Relaxed structures: Cd5SeTe4

In Cd5SeTe4, every Cd atom was replaced by Ge or Hg. Each began in the structure of Cd5SeTe4, and the atoms and the lattice relaxed within its symmetry.

Cd5SeTe4 (R3m), relaxed in PBEsol (Quantum ESPRESSO):
{"group": "R3m", "cell": {"a": 4.542, "c": 55.572}, "sites": [["Cd", "3a", 0, 0, 0.2015], ["Cd", "3a", 0, 0, 0.3984], ["Cd", "3a", 0, 0, 0.6032], ["Cd", "3a", 0, 0, 0.7999], ["Cd", "3a", 0, 0, 0.9969], ["Se", "3a", 0, 0, 0.9494], ["Te", "3a", 0, 0, 0.151], ["Te", "3a", 0, 0, 0.3479], ["Te", "3a", 0, 0, 0.5525], ["Te", "3a", 0, 0, 0.7494]]}

Hg5SeTe4 (R3m), held on the lattice of Cd5SeTe4, relaxed in PBEsol (Quantum ESPRESSO):
{"group": "R3m", "cell": {"a": 4.542, "c": 55.571}, "sites": [["Hg", "3a", 0, 0, 0.003], ["Hg", "3a", 0, 0, 0.2001], ["Hg", "3a", 0, 0, 0.3967], ["Hg", "3a", 0, 0, 0.6017], ["Hg", "3a", 0, 0, 0.7986], ["Se", "3a", 0, 0, 0.0506], ["Te", "3a", 0, 0, 0.2505], ["Te", "3a", 0, 0, 0.4477], ["Te", "3a", 0, 0, 0.652], ["Te", "3a", 0, 0, 0.8491]]}
